Relaxed structures: TiMoN2

In TiMoN2, a fraction x of the Mo atoms was replaced by Cr. Every composition used one cell of 12 atoms with 3 of these sites, and the atoms and the lattice relaxed.

TiMoN2 (P-6), relaxed in PBEsol (VASP):
{"group": "P-6", "cell": {"a": 5.044, "c": 5.618}, "sites": [["Mo", "1c", "1/3", "2/3", 0], ["Mo", "1e", "2/3", "1/3", 0], ["Mo", "1f", "2/3", "1/3", 0.5], ["N", "6l", 0.0002, 0.3857, 0.2485], ["Ti", "1d", "1/3", "2/3", 0.5], ["Ti", "2g", 0, 0, 0.2515]]}
